Relaxed structures from a DFT study of Al on In's site in ZnInGaO4 (R3m)

They can include metastable forms and reference structures, such as a clean host or a free molecule. Learned potentials proposed many of the starting structures, and made any amorphous part.

A periodic cell (AlGa9In8O36Zn9), relaxed in r2SCAN:
63
Lattice="-4.966 -8.6013 0 4.966 -8.6013 0 -1.6553 -4.7785 8.5883" pbc="T T T"
Zn 0 -17.203 0.024
O 0.023 -15.251 0.536
O -3.282 -9.575 0.547
O 3.287 -9.598 0.536
O -1.64 -12.417 0.552
O 1.668 -12.433 0.602
O 0.002 -9.575 0.551
O -1.678 -6.682 0.558
O 1.661 -6.695 0.554
O -0.019 -3.809 0.557
O 0 -17.201 2.351
Ga 0.007 -15.313 2.538
O -1.639 -14.342 2.533
Ga -1.647 -12.421 2.524
O -3.307 -11.461 2.54
O 0.004 -11.47 2.538
Ga 0.003 -9.565 2.524
Ga 3.333 -9.551 2.538
Ga -3.327 -9.547 2.537
O -1.659 -8.607 2.539
O 1.67 -8.611 2.534
Ga -1.666 -6.689 2.533
Ga 1.66 -6.692 2.531
O -0.001 -5.733 2.508
Ga -0.005 -3.813 2.533
O 1.644 -14.343 2.584
Ga 1.659 -12.425 2.552
O 3.312 -11.453 2.581
O -1.476 -18.05 4.501
O -0.005 -15.5 4.502
O -3.308 -15.293 4.493
O -4.96 -12.427 4.501
O -1.659 -12.429 4.483
O 1.662 -12.426 4.504
O 0.002 -9.55 4.482
O -3.481 -9.458 4.491
O -1.65 -6.693 4.501
Al -0.001 -17.201 5.534
In -1.632 -14.377 5.531
In 1.634 -14.376 5.535
In -0.001 -11.465 5.543
In -3.331 -11.426 5.528
In 3.337 -11.426 5.536
In -1.701 -8.604 5.528
In 1.705 -8.602 5.531
In -0.001 -5.732 5.582
O -4.96 -10.303 6.539
O -3.492 -7.754 6.537
O -1.477 -16.348 6.552
O -3.293 -13.368 6.604
O -0.006 -13.397 6.588
O -1.674 -10.501 6.6
O 1.669 -10.497 6.59
O 0 -7.665 6.604
O -1.669 -4.769 6.625
Zn 0 -19.08 8.508
Zn -1.616 -16.269 8.527
Zn 1.625 -16.265 8.507
Zn -3.297 -19.11 8.569
Zn -3.306 -13.381 8.573
Zn 0.003 -13.395 8.567
Zn -1.662 -10.511 8.584
Zn 0.002 -7.651 8.573

A periodic cell (AlGa9In8O36Zn9, charge +2), relaxed in r2SCAN:
63
Lattice="-4.966 -8.6013 0 4.966 -8.6013 0 -1.6553 -4.7785 8.5883" pbc="T T T"
Zn -0.012 -5.74 0.026
Zn -1.687 -8.566 0.057
O -0.005 -15.256 0.311
Zn 0.059 -11.45 0.257
O -1.629 -12.421 0.531
O 0.024 -9.519 0.535
O 1.673 -12.486 0.608
O -3.337 -9.562 0.553
O 3.29 -9.592 0.566
O 1.702 -6.676 0.578
O -1.709 -6.64 0.615
O -0.003 -3.814 0.553
Ga -0.03 -15.274 2.161
O -0.004 -17.097 2.466
Ga -1.655 -12.401 2.52
O -3.31 -11.455 2.52
O 0.017 -11.453 2.46
Ga -3.337 -9.533 2.521
Ga 0.003 -9.527 2.531
O -1.666 -8.607 2.485
Ga 1.681 -6.667 2.546
O -0.003 -5.753 2.525
Ga -0.003 -3.826 2.526
O -1.576 -14.336 2.605
Ga 1.657 -12.459 2.587
O 3.3 -11.475 2.575
Ga 3.354 -9.556 2.551
O 1.69 -8.592 2.627
Ga -1.691 -6.695 2.572
O 1.52 -14.415 2.712
O -1.436 -18.129 4.514
O -3.276 -15.224 4.522
O 1.626 -12.464 4.512
O -4.945 -12.439 4.493
O -1.645 -12.338 4.461
O -0.031 -9.561 4.457
O -3.434 -9.479 4.477
O -1.687 -6.717 4.517
O -0.391 -15.724 4.982
In 1.71 -8.601 5.339
Al 0.138 -17.44 5.526
In 3.325 -11.479 5.508
In -3.32 -11.423 5.512
In 1.62 -14.407 5.594
In -1.771 -14.126 5.576
In 0.02 -11.435 5.557
In -1.646 -8.618 5.582
In -0.026 -5.739 5.569
O -1.169 -16.192 6.297
O -4.939 -10.366 6.528
O 1.701 -10.427 6.507
O -3.427 -7.814 6.548
O -0.026 -13.387 6.577
O -1.659 -10.526 6.628
O 0.087 -7.67 6.579
O -1.694 -4.796 6.591
O -3.373 -13.303 6.668
Zn 1.603 -10.457 8.441
Zn -4.914 -10.486 8.451
Zn -3.327 -7.681 8.534
Zn -0.003 -7.642 8.55
Zn -1.678 -4.841 8.532
Zn 0.031 -13.36 8.559

A periodic cell (AlGa9In8O36Zn9, charge +2), relaxed in HSE06:
63
Lattice="-4.966 -8.6013 0 4.966 -8.6013 0 -1.6553 -4.7785 8.5883" pbc="T T T"
Zn -1.686 -8.569 0.048
Zn -0.014 -5.735 0.017
O -0.006 -15.254 0.32
Zn 0.056 -11.449 0.283
O -1.63 -12.414 0.535
O 1.673 -12.472 0.622
O -3.331 -9.562 0.56
O 3.299 -9.586 0.563
O 0.02 -9.522 0.551
O 1.695 -6.678 0.568
O -1.704 -6.646 0.611
O 0 -3.817 0.558
Ga -0.028 -15.275 2.161
O -0.006 -17.101 2.467
Ga -1.66 -12.408 2.516
O -3.309 -11.456 2.524
O 0.012 -11.454 2.479
Ga 3.347 -9.554 2.546
Ga -3.336 -9.535 2.521
Ga -0.001 -9.524 2.535
O -1.67 -8.605 2.502
Ga 1.682 -6.673 2.531
O 0.001 -5.753 2.534
Ga 0 -3.826 2.526
O -1.579 -14.341 2.594
Ga 1.659 -12.459 2.594
O 3.305 -11.475 2.578
O 1.685 -8.592 2.629
Ga -1.69 -6.695 2.568
O 1.524 -14.413 2.69
O -1.454 -18.135 4.513
O -3.274 -15.236 4.516
O 1.63 -12.471 4.515
O -4.949 -12.437 4.496
O -1.653 -12.347 4.457
O -0.029 -9.556 4.458
O -3.436 -9.489 4.479
O -1.699 -6.704 4.515
O -0.406 -15.731 5.01
In 1.7 -8.605 5.34
Al 0.14 -17.444 5.526
In 3.324 -11.474 5.501
In -3.321 -11.428 5.514
In 0.016 -11.438 5.545
In 1.636 -14.397 5.626
In -1.766 -14.133 5.566
In -1.649 -8.611 5.577
In -0.023 -5.74 5.561
O -1.164 -16.193 6.281
O -4.934 -10.372 6.529
O 1.693 -10.433 6.499
O -3.405 -7.8 6.544
O -0.02 -13.386 6.567
O -3.365 -13.313 6.649
O -1.658 -10.522 6.605
O 0.077 -7.663 6.566
O -1.683 -4.789 6.584
Zn 1.607 -10.452 8.446
Zn -4.92 -10.474 8.465
Zn -3.324 -7.681 8.542
Zn -0.002 -7.64 8.549
Zn -1.668 -4.834 8.533
Zn 0.026 -13.367 8.564

A periodic cell (AlGa9In8O36Zn9), relaxed in HSE06:
63
Lattice="-4.966 -8.6013 0 4.966 -8.6013 0 -1.6553 -4.7785 8.5883" pbc="T T T"
Zn -0.002 -17.202 0.016
O 0.02 -15.256 0.541
O 3.289 -9.593 0.541
O -1.643 -12.42 0.557
O 1.664 -12.43 0.601
O -3.288 -9.571 0.554
O 0.002 -9.57 0.557
O -1.676 -6.681 0.56
O 1.658 -6.692 0.559
O -0.018 -3.81 0.56
O -0.001 -17.201 2.368
Ga 0.008 -15.312 2.541
O -1.638 -14.344 2.539
Ga -1.646 -12.423 2.527
Ga 1.66 -12.426 2.546
O -3.307 -11.462 2.542
O 0.005 -11.471 2.537
Ga 0.004 -9.565 2.527
Ga 3.333 -9.553 2.541
Ga -3.327 -9.547 2.54
O -1.658 -8.607 2.542
O 1.671 -8.611 2.54
Ga -1.663 -6.691 2.533
Ga 1.664 -6.694 2.534
O 0.003 -5.735 2.517
Ga -0.003 -3.815 2.532
O 1.647 -14.346 2.581
O 3.316 -11.456 2.58
O -1.487 -18.056 4.505
O -0.004 -15.488 4.505
O -3.305 -15.294 4.496
O -4.961 -12.425 4.502
O -1.659 -12.429 4.484
O 1.663 -12.428 4.498
O 0.002 -9.552 4.484
O -3.471 -9.464 4.494
O -1.652 -6.694 4.502
Al -0.002 -17.2 5.534
In -1.631 -14.376 5.531
In 1.635 -14.376 5.533
In 0 -11.467 5.533
In -3.33 -11.429 5.527
In 3.336 -11.429 5.534
In -1.699 -8.604 5.527
In 1.703 -8.601 5.53
In -0.001 -5.733 5.581
O -1.492 -16.34 6.548
O -4.961 -10.315 6.534
O -3.479 -7.747 6.534
O -3.295 -13.37 6.596
O -0.003 -13.396 6.578
O -1.672 -10.502 6.586
O 1.669 -10.5 6.579
O 0 -7.662 6.596
O -1.668 -4.77 6.608
Zn -0.002 -19.079 8.512
Zn -1.623 -16.266 8.53
Zn 1.623 -16.263 8.512
Zn -3.299 -19.111 8.568
Zn -3.309 -13.38 8.572
Zn 0.003 -13.392 8.567
Zn -1.664 -10.508 8.58
Zn 0.001 -7.647 8.572

A periodic cell (AlGa9In8O36Zn9, charge +2), relaxed in DD-RSH-CAM:
63
Lattice="-4.966 -8.6013 0 4.966 -8.6013 0 -1.6553 -4.7785 8.5883" pbc="T T T"
Zn -1.687 -8.568 0.044
Zn -0.011 -5.733 0.015
O -0.006 -15.25 0.33
Zn 0.047 -11.452 0.325
O 1.673 -12.464 0.636
O -1.64 -12.419 0.557
O -3.327 -9.56 0.57
O 3.295 -9.58 0.569
O 0.013 -9.521 0.576
O 1.689 -6.68 0.579
O -1.698 -6.648 0.614
O 0.002 -3.82 0.571
Ga -0.027 -15.275 2.163
O -0.008 -17.103 2.452
Ga -1.667 -12.411 2.527
O -3.311 -11.452 2.526
O 0.008 -11.458 2.484
Ga 3.347 -9.554 2.545
Ga -3.338 -9.531 2.524
Ga -0.007 -9.521 2.541
O -1.674 -8.6 2.512
Ga 1.679 -6.675 2.534
O 0.002 -5.752 2.538
Ga 0.002 -3.825 2.532
O -1.583 -14.345 2.581
Ga 1.663 -12.461 2.599
O 3.308 -11.474 2.572
O 1.684 -8.593 2.62
Ga -1.692 -6.692 2.567
O 1.529 -14.408 2.652
O -1.466 -18.142 4.505
O -3.274 -15.244 4.518
O 1.635 -12.474 4.512
O -4.946 -12.434 4.498
O -1.656 -12.356 4.46
O -0.031 -9.557 4.455
O -3.445 -9.486 4.481
O -1.7 -6.695 4.513
O -0.408 -15.749 5.027
In 1.695 -8.615 5.328
Al 0.14 -17.446 5.52
In 3.326 -11.468 5.491
In -3.323 -11.424 5.514
In 0.017 -11.442 5.536
In -1.757 -14.146 5.552
In -1.654 -8.604 5.569
In -0.021 -5.738 5.55
In 1.657 -14.389 5.651
O -1.157 -16.204 6.254
O -4.932 -10.364 6.52
O 1.688 -10.438 6.487
O -3.392 -7.788 6.542
O 0.073 -7.66 6.55
O -0.018 -13.388 6.553
O -3.353 -13.319 6.63
O -1.657 -10.52 6.584
O -1.67 -4.78 6.581
Zn 1.609 -10.457 8.446
Zn -4.921 -10.467 8.47
Zn -1.664 -4.826 8.541
Zn 0.017 -13.369 8.568
Zn -3.321 -7.68 8.557
Zn -0.002 -7.639 8.551

A periodic cell (AlGa9In8O36Zn9), relaxed in DD-RSH-CAM:
63
Lattice="-4.966 -8.6013 0 4.966 -8.6013 0 -1.6553 -4.7785 8.5883" pbc="T T T"
Zn -0.002 -17.202 0.023
O 0.02 -15.255 0.549
O -1.644 -12.42 0.568
O 1.664 -12.43 0.611
O -3.286 -9.571 0.564
O 0.002 -9.57 0.568
O 3.289 -9.593 0.55
O -1.676 -6.682 0.57
O 1.658 -6.692 0.569
O -0.017 -3.81 0.57
O -0.001 -17.201 2.367
Ga 0.009 -15.313 2.541
O -1.638 -14.343 2.54
Ga -1.645 -12.422 2.53
Ga 1.66 -12.426 2.547
O -3.307 -11.462 2.545
O 0.005 -11.471 2.541
Ga 0.004 -9.566 2.531
Ga 3.335 -9.553 2.542
Ga -3.329 -9.546 2.541
O -1.658 -8.607 2.545
O 1.671 -8.612 2.543
Ga -1.663 -6.69 2.535
Ga 1.664 -6.695 2.536
O 0.003 -5.736 2.518
Ga -0.003 -3.815 2.535
O 1.648 -14.346 2.585
O 3.316 -11.455 2.585
O -1.486 -18.055 4.502
O -0.005 -15.489 4.5
O -3.303 -15.294 4.495
O -4.962 -12.424 4.5
O -1.659 -12.428 4.482
O 1.664 -12.428 4.495
O 0.002 -9.553 4.484
O -3.471 -9.465 4.492
O -1.653 -6.694 4.5
Al -0.002 -17.198 5.532
In -1.628 -14.375 5.527
In 1.631 -14.377 5.528
In 0 -11.47 5.529
In -3.33 -11.43 5.524
In 3.335 -11.428 5.53
In -1.699 -8.602 5.524
In 1.704 -8.601 5.527
In 0 -5.734 5.575
O -1.495 -16.338 6.537
O -4.961 -10.318 6.521
O -3.477 -7.746 6.522
O -3.297 -13.372 6.585
O -0.003 -13.397 6.568
O -1.672 -10.501 6.573
O 1.668 -10.499 6.566
O 0 -7.659 6.585
O -1.667 -4.772 6.598
Zn -0.002 -19.077 8.514
Zn -1.621 -16.266 8.535
Zn 1.622 -16.264 8.515
Zn -3.298 -19.111 8.57
Zn -3.309 -13.381 8.575
Zn 0.003 -13.393 8.57
Zn -1.664 -10.508 8.583
Zn 0.002 -7.646 8.575
